Relaxed structures: ZnAl2S4

The amount of Ge in ZnAl2S4 was varied, by putting it in place of one Al atom (site 1 of 2) in cells of 35 and 14 atoms. In each cell the atoms and the lattice relaxed.

ZnAl2S4 (I-4), relaxed in LDA (CP2K):
{"group": "I-4", "cell": {"a": 5.19, "c": 10.194}, "sites": [["Al", "2b", 0, 0, 0.5], ["Al", "2c", 0, 0.5, 0.25], ["S", "8g", 0.2367, 0.7473, 0.6321], ["Zn", "2a", 0, 0, 0]]}

Ge substituting for Al (site 1 of 2) in ZnAl2S4 (I-4), 10% Ge, spin-polarized, relaxed in r2SCAN (VASP):
{"group": "I-4", "cell": {"a": 11.911, "c": 10.377}, "sites": [["Al", "2c", 0, 0.5, 0.25], ["Al", "8g", 0.1014, 0.3, 0.9992], ["Al", "8g", 0.1022, 0.7984, 0.7527], ["Ge", "2b", 0, 0, 0.5], ["S", "8g", 0.0434, 0.651, 0.1286], ["S", "8g", 0.0488, 0.1539, 0.3605], ["S", "8g", 0.0497, 0.1548, 0.8716], ["S", "8g", 0.0542, 0.6502, 0.6287], ["S", "8g", 0.2478, 0.7485, 0.3739], ["Zn", "2a", 0, 0, 0], ["Zn", "8g", 0.0996, 0.3013, 0.4971]]}

Ge substituting for Al (site 1 of 2) in ZnAl2S4 (I-4), 10% Ge, spin-polarized, relaxed in PBEsol (VASP):
{"group": "I-4", "cell": {"a": 11.805, "c": 10.33}, "sites": [["Al", "2c", 0, 0.5, 0.25], ["Al", "8g", 0.1015, 0.2998, 0.9991], ["Al", "8g", 0.1023, 0.7984, 0.7526], ["Ge", "2b", 0, 0, 0.5], ["S", "8g", 0.0452, 0.6541, 0.1306], ["S", "8g", 0.0458, 0.1554, 0.3592], ["S", "8g", 0.0524, 0.6471, 0.6307], ["S", "8g", 0.0526, 0.1527, 0.8695], ["S", "8g", 0.2449, 0.7506, 0.3721], ["Zn", "2a", 0, 0, 0], ["Zn", "8g", 0.0993, 0.3016, 0.4971]]}

Ge substituting for Al (site 1 of 2) in ZnAl2S4 (I-4), 10% Ge, spin-polarized, relaxed in LDA (CP2K):
{"group": "I-4", "cell": {"a": 11.643, "c": 10.226}, "sites": [["Al", "2c", 0, 0.5, 0.25], ["Al", "8g", 0.1014, 0.2999, 0.9993], ["Al", "8g", 0.1022, 0.7984, 0.7526], ["Ge", "2b", 0, 0, 0.5], ["S", "8g", 0.0442, 0.1558, 0.3579], ["S", "8g", 0.046, 0.6556, 0.1316], ["S", "8g", 0.0518, 0.6456, 0.6317], ["S", "8g", 0.0541, 0.1522, 0.8685], ["S", "8g", 0.2433, 0.7512, 0.3709], ["Zn", "2a", 0, 0, 0], ["Zn", "8g", 0.0992, 0.3012, 0.4971]]}

Ge substituting for Al (site 1 of 2) in ZnAl2S4 (I-4), 25% Ge, relaxed in r2SCAN (VASP):
14
Lattice="-2.6784 2.6756 5.1962 -2.6784 2.6756 -5.1962 -5.3801 -5.3746 0" pbc="T T T"
Al -5.367 -2.641 -2.597
Al -5.37 2.617 -2.597
S -6.704 -1.285 -1.398
S -4.033 1.261 -1.398
Zn -5.368 -0.012 0
Ge -2.678 2.676 -0.005
S -3.991 -1.379 1.314
S -6.746 1.356 1.314
S -9.413 -1.327 1.42
S -1.324 1.304 1.42
S -6.711 -1.284 3.867
S -4.026 1.261 3.867
Al -5.368 -0.012 5.188
Zn -2.678 2.676 5.194

Ge substituting for Al (site 1 of 2) in ZnAl2S4 (I-4), 25% Ge, relaxed in PBEsol (VASP):
14
Lattice="-2.6558 2.6534 5.1698 -2.6558 2.6534 -5.1698 -5.3212 -5.3163 0" pbc="T T T"
Al -5.316 -2.605 -2.584
Al -5.317 2.596 -2.584
S -6.664 -1.23 -1.409
S -3.968 1.221 -1.409
Zn -5.316 -0.005 0.01
Ge -2.656 2.653 -0.004
S -3.989 -1.389 1.331
S -6.644 1.38 1.331
S -6.6 -4.002 1.427
S -4.033 3.993 1.427
S -6.626 -1.298 3.823
S -4.007 1.288 3.823
Al -5.316 -0.005 5.161
Zn -2.656 2.653 5.168

Ge substituting for Al (site 1 of 2) in ZnAl2S4 (I-4), 25% Ge, relaxed in LDA (CP2K):
14
Lattice="-2.6172 2.6162 5.1206 -2.6172 2.6162 -5.1206 -5.2385 -5.2366 0" pbc="T T T"
Al -5.238 -2.566 -2.56
Al -5.235 2.562 -2.56
S -6.579 -1.197 -1.404
S -3.894 1.192 -1.404
Zn -5.236 -0.002 0.013
Ge -2.617 2.616 0.002
S -3.943 -1.382 1.331
S -6.53 1.377 1.331
S -6.479 -3.926 1.424
S -3.994 3.922 1.424
S -6.511 -1.292 3.77
S -3.962 1.288 3.77
Al -5.236 -0.002 5.11
Zn -2.617 2.616 5.114
